Relaxed structures from a DFT study of B on As's site in AlAs (F-43m)

They can include metastable forms and reference structures, such as a clean host or a free molecule. Learned potentials proposed many of the starting structures, and made any amorphous part.

A periodic cell (Al27As26B, charge -1, net moment 1 μB), relaxed in DD-RSH-CAM:
54
Lattice="-8.5181 0 8.5181 0 8.5181 8.5181 -8.5181 8.5181 0" pbc="T T T"
Al -8.523 5.693 2.845
Al -11.319 8.52 2.83
As -7.077 7.117 4.232
As -9.87 9.967 4.196
As -4.256 4.261 4.26
Al -8.509 8.518 5.648
Al -8.529 2.836 5.707
Al -2.835 2.843 5.674
Al -11.35 5.683 5.678
Al -5.692 5.679 5.681
Al -14.194 8.516 5.706
As -7.086 4.239 7.131
As -9.941 7.126 7.092
As -4.252 7.094 7.092
As -7.089 9.943 7.085
As -9.938 12.776 7.096
As -12.834 9.967 7.157
Al -11.316 2.837 8.504
Al -14.182 5.692 8.508
Al -8.528 5.683 8.503
Al -11.387 8.518 8.523
Al -5.671 8.52 8.513
Al -8.512 11.352 8.516
Al -11.357 14.196 8.529
Al -16.846 8.672 8.687
Al -14.424 11.252 8.738
As -9.894 4.24 9.95
As -7.095 7.103 9.938
B -15.619 9.873 9.939
As -9.945 9.942 9.938
As -4.242 9.943 9.931
As -12.81 12.755 9.926
As -7.094 12.782 9.935
As -9.907 15.637 9.914
As -12.8 7.119 9.958
Al -16.792 11.253 11.13
Al -14.376 8.675 11.182
Al -11.352 5.677 11.342
Al -8.518 8.523 11.361
Al -11.386 11.353 11.37
Al -5.674 11.352 11.354
Al -14.175 14.203 11.37
As -12.808 9.898 12.743
As -15.619 12.762 12.742
As -9.938 7.093 12.778
As -7.095 9.942 12.787
As -9.938 12.772 12.777
As -12.761 15.644 12.78
Al -11.352 8.537 14.195
Al -14.175 11.358 14.165
Al -17.021 14.194 14.192
As -9.898 9.896 15.649
As -12.765 12.772 15.614
As -15.63 15.631 15.635

A periodic cell (Al27As26B), relaxed in DD-RSH-CAM:
54
Lattice="-8.5181 0 8.5181 0 8.5181 8.5181 -8.5181 8.5181 0" pbc="T T T"
Al -11.318 8.532 2.82
Al -8.516 5.685 2.852
As -9.839 9.955 4.179
As -4.257 4.246 4.259
As -7.075 7.1 4.253
Al -8.534 2.839 5.709
Al -2.832 2.869 5.685
Al -11.348 5.694 5.688
Al -5.668 5.679 5.692
Al -14.212 8.532 5.71
Al -8.486 8.528 5.664
As -7.106 4.259 7.136
As -4.256 7.101 7.11
As -9.95 7.152 7.091
As -7.079 9.952 7.095
As -9.925 12.762 7.111
As -12.86 9.956 7.196
Al -11.318 2.837 8.505
Al -14.18 5.685 8.521
Al -8.534 5.724 8.506
Al -5.671 8.531 8.527
Al -8.501 11.345 8.535
Al -11.356 14.198 8.52
Al -11.378 8.532 8.554
Al -16.872 8.647 8.661
Al -14.45 11.346 8.773
As -9.89 4.251 9.937
As -7.091 7.114 9.947
B -15.61 9.788 9.945
As -4.237 9.952 9.934
As -7.09 12.783 9.944
As -9.912 15.62 9.924
As -12.788 7.105 9.965
As -9.942 9.953 9.957
As -12.808 12.772 9.959
Al -16.763 11.342 11.12
Al -14.343 8.648 11.229
Al -11.344 5.679 11.367
Al -8.51 8.532 11.366
Al -5.679 11.345 11.353
Al -11.377 11.356 11.388
Al -14.164 14.247 11.389
As -9.926 7.099 12.778
As -12.796 9.899 12.76
As -7.1 9.954 12.795
As -15.59 12.776 12.756
As -9.939 12.784 12.791
As -12.746 15.671 12.804
Al -8.515 5.68 14.197
Al -11.349 8.525 14.204
Al -14.163 11.357 14.184
As -9.901 9.896 15.649
As -12.757 12.782 15.62
As -15.623 15.615 15.635
